Relaxed structures: Rb2Li2MgZnSe4

In Rb2Li2MgZnSe4, every Mg atom was replaced by Ca or Cd. Each began in the structure of Rb2Li2MgZnSe4, and the atoms and the lattice relaxed within its symmetry.

Rb2Li2MgZnSe4 (C222), relaxed in SCAN+rVV10 (VASP):
{"group": "C222", "cell": {"a": 5.924, "b": 14.048, "c": 5.938}, "sites": [["Li", "2a", 0, 0, 0], ["Li", "2c", 0, 0.5, 0.5], ["Mg", "2d", 0, 0, 0.5], ["Rb", "4k", 0.25, 0.25, 0.7536], ["Se", "8l", 0.2445, 0.3981, 0.2448], ["Zn", "2b", 0, 0.5, 0]]}

Rb2Li2MgZnSe4 (C222), relaxed in PBEsol+D3(BJ) (SIESTA):
{"group": "C222", "cell": {"a": 5.841, "b": 13.587, "c": 5.841}, "sites": [["Li", "2a", 0, 0, 0], ["Li", "2c", 0, 0.5, 0.5], ["Mg", "2d", 0, 0, 0.5], ["Rb", "4k", 0.25, 0.25, 0.7523], ["Se", "8l", 0.2445, 0.3915, 0.2448], ["Zn", "2b", 0, 0.5, 0]]}

Rb2Li2CaZnSe4 (C222), relaxed in PBEsol (our DFT code):
{"group": "C222", "cell": {"a": 6.157, "b": 14.041, "c": 6.189}, "sites": [["Ca", "2d", 0, 0, 0.5], ["Li", "2a", 0, 0, 0], ["Li", "2c", 0, 0.5, 0.5], ["Rb", "4k", 0.25, 0.25, 0.7674], ["Se", "8l", 0.2308, 0.3968, 0.2316], ["Zn", "2b", 0, 0.5, 0]]}

Rb2Li2CaZnSe4 (C222), relaxed in SCAN+rVV10 (VASP):
{"group": "C222", "cell": {"a": 6.178, "b": 14.09, "c": 6.197}, "sites": [["Ca", "2d", 0, 0, 0.5], ["Li", "2a", 0, 0, 0], ["Li", "2c", 0, 0.5, 0.5], ["Rb", "4k", 0.25, 0.25, 0.7635], ["Se", "8l", 0.2303, 0.3969, 0.2312], ["Zn", "2b", 0, 0.5, 0]]}

Rb2Li2CaZnSe4 (C222), relaxed in r2SCAN+D3(BJ)-ATM (our DFT code):
{"group": "C222", "cell": {"a": 6.174, "b": 14.118, "c": 6.196}, "sites": [["Ca", "2d", 0, 0, 0.5], ["Li", "2a", 0, 0, 0], ["Li", "2c", 0, 0.5, 0.5], ["Rb", "4k", 0.25, 0.25, 0.7638], ["Se", "8l", 0.2308, 0.3972, 0.2316], ["Zn", "2b", 0, 0.5, 0]]}

Rb2Li2CaZnSe4 (C222), relaxed in PBEsol+D3(BJ) (SIESTA):
{"group": "C222", "cell": {"a": 6.063, "b": 13.606, "c": 6.07}, "sites": [["Ca", "2d", 0, 0, 0.5], ["Li", "2a", 0, 0, 0], ["Li", "2c", 0, 0.5, 0.5], ["Rb", "4k", 0.25, 0.25, 0.7581], ["Se", "8l", 0.2325, 0.3904, 0.2335], ["Zn", "2b", 0, 0.5, 0]]}

Rb2Li2ZnCdSe4 (C222), relaxed in r2SCAN+D3(BJ)-ATM (our DFT code):
{"group": "C222", "cell": {"a": 5.966, "b": 14.135, "c": 5.961}, "sites": [["Cd", "2d", 0, 0, 0.5], ["Li", "2a", 0, 0, 0], ["Li", "2c", 0, 0.5, 0.5], ["Rb", "4k", 0.25, 0.25, 0.7467], ["Se", "8l", 0.2375, 0.3951, 0.2373], ["Zn", "2b", 0, 0.5, 0]]}

Rb2Li2ZnCdSe4 (C222), relaxed in PBEsol+D3(BJ) (SIESTA):
{"group": "C222", "cell": {"a": 5.859, "b": 13.641, "c": 5.85}, "sites": [["Cd", "2d", 0, 0, 0.5], ["Li", "2a", 0, 0, 0], ["Li", "2c", 0, 0.5, 0.5], ["Rb", "4k", 0.25, 0.25, 0.7448], ["Se", "8l", 0.2386, 0.3885, 0.2379], ["Zn", "2b", 0, 0.5, 0]]}

Rb2Li2ZnCdSe4 (C222), held on the lattice of Rb2Li2MgZnSe4, relaxed in r2SCAN (our DFT code):
{"group": "C222", "cell": {"a": 5.973, "b": 14.195, "c": 5.975}, "sites": [["Cd", "2b", 0, 0.5, 0], ["Li", "2a", 0, 0, 0], ["Li", "2c", 0, 0.5, 0.5], ["Rb", "4k", 0.25, 0.25, 0.753], ["Se", "8l", 0.2375, 0.1044, 0.2627], ["Zn", "2d", 0, 0, 0.5]]}

Rb2Li2ZnCdSe4 (C222), held on the lattice of Rb2Li2MgZnSe4, relaxed in PBEsol (our DFT code):
{"group": "C222", "cell": {"a": 5.924, "b": 13.998, "c": 5.926}, "sites": [["Cd", "2d", 0, 0, 0.5], ["Li", "2a", 0, 0, 0], ["Li", "2c", 0, 0.5, 0.5], ["Rb", "4k", 0.25, 0.25, 0.7467], ["Se", "8l", 0.2376, 0.3937, 0.2374], ["Zn", "2b", 0, 0.5, 0]]}

Rb2Li2ZnCdSe4 (C222), held on the lattice of Rb2Li2MgZnSe4, relaxed in SCAN+rVV10 (VASP):
{"group": "C222", "cell": {"a": 5.925, "b": 14.05, "c": 5.936}, "sites": [["Cd", "2d", 0, 0, 0.5], ["Li", "2a", 0, 0, 0], ["Li", "2c", 0, 0.5, 0.5], ["Rb", "4k", 0.25, 0.25, 0.7456], ["Se", "8l", 0.2373, 0.3941, 0.2369], ["Zn", "2b", 0, 0.5, 0]]}

Rb2Li2ZnCdSe4 (C222), held on the lattice of Rb2Li2MgZnSe4, relaxed in r2SCAN+D3(BJ)-ATM (our DFT code):
{"group": "C222", "cell": {"a": 5.931, "b": 14.066, "c": 5.933}, "sites": [["Cd", "2d", 0, 0, 0.5], ["Li", "2a", 0, 0, 0], ["Li", "2c", 0, 0.5, 0.5], ["Rb", "4k", 0.25, 0.25, 0.746], ["Se", "8l", 0.2375, 0.3943, 0.2372], ["Zn", "2b", 0, 0.5, 0]]}

Rb2Li2ZnCdSe4 (C222), held on the lattice of Rb2Li2MgZnSe4, relaxed in PBEsol+D3(BJ) (SIESTA):
{"group": "C222", "cell": {"a": 5.842, "b": 13.586, "c": 5.841}, "sites": [["Cd", "2d", 0, 0, 0.5], ["Li", "2a", 0, 0, 0], ["Li", "2c", 0, 0.5, 0.5], ["Rb", "4k", 0.25, 0.25, 0.7442], ["Se", "8l", 0.2386, 0.388, 0.2378], ["Zn", "2b", 0, 0.5, 0]]}
